Relaxed structures: MnBi2Se4

In MnBi2Se4, one Bi atom in 8 (7-fold site) was replaced by Sn, Sb or Pb. All runs used one cell of 28 atoms, in which the atoms and the lattice relaxed.

MnBi2Se4 (P-1), spin-polarized, not the ground state, relaxed in r2SCAN:
{"group": "P-1", "cell": {"a": 4.079, "b": 6.967, "c": 14.192, "alpha": 87.71, "beta": 81.78, "gamma": 72.99}, "sites": [["Bi", "2i", 0.1498, 0.0734, 0.6275], ["Bi", "2i", 0.2176, 0.4297, 0.1362], ["Mn", "1a", 0, 0, 0], ["Mn", "1h", 0.5, 0.5, 0.5], ["Se", "2i", 0.1547, 0.2436, 0.4465], ["Se", "2i", 0.1589, 0.8541, 0.8271], ["Se", "2i", 0.3865, 0.2705, 0.9566], ["Se", "2i", 0.4883, 0.3473, 0.6772]]}

Sn substituting for Bi (7-fold site) in MnBi2Se4 (P-1), 1 in 8, spin-polarized, not the ground state, relaxed in r2SCAN:
28
Lattice="-6.6169 2.0255 0 0.0117 8.1393 -0.0227 -0.0137 -1.9963 -14.0124" pbc="T T T"
Mn -0.031 2.081 -14.021
Se -4.87 2.08 -13.426
Se -4.846 6.137 -13.404
Bi -2.879 0.031 -12.121
Bi -2.874 4.127 -12.137
Se -0.96 2.072 -11.62
Se -0.969 6.153 -11.632
Se -4.298 2.045 -9.505
Se -4.29 6.107 -9.491
Bi -6.13 4.081 -8.818
Bi -6.118 8.155 -8.812
Se -1.604 0.017 -7.753
Se -1.594 4.09 -7.775
Mn -3.292 2.057 -7.017
Mn -3.289 6.117 -7.016
Se -4.988 4.072 -6.274
Se -4.972 8.168 -6.28
Bi -0.478 0.022 -5.187
Bi -0.473 4.091 -5.209
Se -2.295 2.079 -4.534
Se -2.295 6.117 -4.537
Se -5.674 1.992 -2.408
Se -5.695 6.111 -2.39
Bi -3.816 4.046 -1.945
Sn -3.776 8.115 -1.905
Se -1.773 2.057 -0.615
Se -1.76 6.064 -0.627
Mn -0.003 8.117 -0.043

Sn substituting for Bi (7-fold site) in MnBi2Se4 (P-1), 1 in 8, spin-polarized, not the ground state, relaxed in PBEsol:
28
Lattice="-6.4833 1.9954 -0.0177 0.0128 8.0227 0.0006 -0.0631 -2.0066 -13.5718" pbc="T T T"
Se -4.851 2.018 -13.004
Se -4.825 6.011 -12.99
Bi -2.974 -0.018 -11.661
Bi -2.956 4.012 -11.664
Se -0.983 6.024 -11.251
Se -0.978 1.994 -11.239
Se -4.193 2.001 -9.233
Se -4.186 6.002 -9.214
Bi -6.095 4.001 -8.576
Bi -6.081 8.016 -8.568
Se -1.644 -0.005 -7.568
Se -1.635 4.013 -7.58
Mn -3.25 2.008 -6.795
Mn -3.249 6.008 -6.783
Se -4.87 3.993 -6.018
Se -4.855 8.027 -6.023
Bi -0.433 0.003 -4.986
Bi -0.431 4.012 -4.999
Se -2.319 2.022 -4.365
Se -2.314 6.003 -4.355
Se -5.572 1.973 -2.345
Se -5.588 6.025 -2.323
Bi -3.625 4.002 -1.965
Sn -3.593 8.015 -1.943
Se -1.71 2.029 -0.589
Se -1.688 5.97 -0.597
Mn -0.016 4.024 -0.001
Mn -0.003 8.004 -0.02

Sb substituting for Bi (7-fold site) in MnBi2Se4 (P-1), 1 in 8, spin-polarized, not the ground state, relaxed in r2SCAN:
28
Lattice="-6.666 2.0339 0.0003 0.0009 8.1383 -0.0041 -0.0197 -2.0277 -14.0888" pbc="T T T"
Mn -0.068 2.032 -14.087
Se -4.895 2.038 -13.478
Se -4.895 6.112 -13.5
Bi -2.88 0.019 -12.172
Bi -2.88 4.067 -12.167
Se -0.991 6.11 -11.671
Se -0.989 2.043 -11.634
Se -4.339 2.036 -9.554
Se -4.346 6.105 -9.558
Bi -6.165 4.068 -8.836
Bi -6.164 8.144 -8.848
Se -1.614 0.002 -7.79
Se -1.61 4.072 -7.814
Mn -3.332 6.103 -7.057
Mn -3.327 2.042 -7.05
Se -5.026 4.066 -6.306
Se -5.028 8.149 -6.319
Bi -0.496 4.078 -5.273
Bi -0.503 -0.001 -5.246
Se -2.302 2.054 -4.557
Se -2.314 6.094 -4.57
Se -5.687 1.993 -2.415
Se -5.687 6.14 -2.417
Bi -3.756 4.072 -1.881
Sb -3.954 8.132 -1.868
Se -1.817 2.047 -0.614
Se -1.827 6.089 -0.608
Mn -0.03 0.011 -0.007

Sb substituting for Bi (7-fold site) in MnBi2Se4 (P-1), 1 in 8, spin-polarized, not the ground state, relaxed in PBEsol:
28
Lattice="-6.5213 2.0074 -0.0109 0.0006 8.0314 -0.0017 -0.044 -2.005 -13.5908" pbc="T T T"
Se -4.832 2.008 -13.011
Se -4.83 6.026 -13.016
Bi -2.947 0.012 -11.662
Bi -2.948 4.009 -11.659
Se -0.973 2.014 -11.237
Se -0.98 6.024 -11.245
Se -4.233 6.024 -9.25
Se -4.223 2.008 -9.243
Bi -6.12 4.012 -8.567
Bi -6.121 8.035 -8.575
Se -1.646 -0.001 -7.579
Se -1.645 4.017 -7.601
Mn -3.273 2.012 -6.795
Mn -3.278 6.022 -6.805
Se -4.891 4.012 -6.018
Se -4.89 8.039 -6.027
Bi -0.433 -0.004 -5.019
Bi -0.439 4.023 -5.042
Se -2.307 2.018 -4.363
Se -2.318 6.017 -4.373
Se -5.557 1.963 -2.352
Se -5.562 6.068 -2.357
Bi -3.598 4.02 -1.941
Sb -3.702 8.027 -1.858
Se -1.763 2 -0.617
Se -1.768 6.035 -0.609
Mn -0.025 0.014 -0.01
Mn -0.038 4.002 -0.016

Pb substituting for Bi (7-fold site) in MnBi2Se4 (P-1), 1 in 8, spin-polarized, not the ground state, relaxed in r2SCAN:
28
Lattice="-6.6085 2.0417 0.0125 0.0003 8.1675 -0.0155 0.0116 -2.0155 -14.0247" pbc="T T T"
Mn 0.011 2.099 -14.005
Mn 0.01 6.115 -14.035
Se -4.827 2.078 -13.411
Se -4.797 6.149 -13.421
Bi -2.859 4.152 -12.151
Bi -2.849 0.019 -12.127
Se -0.93 2.078 -11.615
Se -0.941 6.167 -11.62
Se -4.305 2.051 -9.487
Se -4.295 6.127 -9.47
Bi -6.133 4.097 -8.812
Bi -6.125 8.177 -8.8
Se -1.603 0.003 -7.767
Se -1.599 4.091 -7.761
Mn -3.287 2.054 -7.022
Mn -3.282 6.134 -7.009
Se -4.981 4.091 -6.252
Se -4.971 8.187 -6.256
Bi -0.453 0.019 -5.197
Bi -0.451 4.086 -5.191
Se -2.292 2.067 -4.554
Se -2.277 6.128 -4.537
Se -5.738 2.062 -2.4
Se -5.746 6.096 -2.372
Pb -3.672 8.168 -2.058
Bi -3.874 4.071 -1.943
Se -1.736 2.085 -0.568
Se -1.732 6.088 -0.592

Pb substituting for Bi (7-fold site) in MnBi2Se4 (P-1), 1 in 8, spin-polarized, not the ground state, relaxed in PBEsol:
28
Lattice="-6.4791 1.9968 -0.0086 0.0186 8.0471 -0.0045 -0.0426 -2.0038 -13.5904" pbc="T T T"
Mn -0.04 2.039 -13.572
Se -4.817 2.035 -13.004
Se -4.793 6.045 -12.996
Bi -2.952 -0.017 -11.669
Bi -2.932 4.04 -11.679
Se -0.953 6.052 -11.258
Se -0.957 2.014 -11.24
Se -4.195 2.004 -9.233
Se -4.175 6.015 -9.206
Bi -6.088 4.012 -8.58
Bi -6.067 8.034 -8.57
Se -1.641 -0.001 -7.59
Se -1.625 4.027 -7.591
Mn -3.24 2.013 -6.818
Mn -3.232 6.026 -6.797
Se -4.85 4.002 -6.012
Se -4.833 8.046 -6.018
Bi -0.417 0.013 -5.007
Bi -0.393 4.021 -5.008
Se -2.306 2.037 -4.402
Se -2.286 6.018 -4.385
Se -5.622 2.025 -2.338
Se -5.615 6 -2.321
Pb -3.524 8.047 -2.056
Bi -3.653 4.01 -1.958
Se -1.69 2.041 -0.552
Se -1.667 5.976 -0.575
Mn 0.009 8.013 -0.004
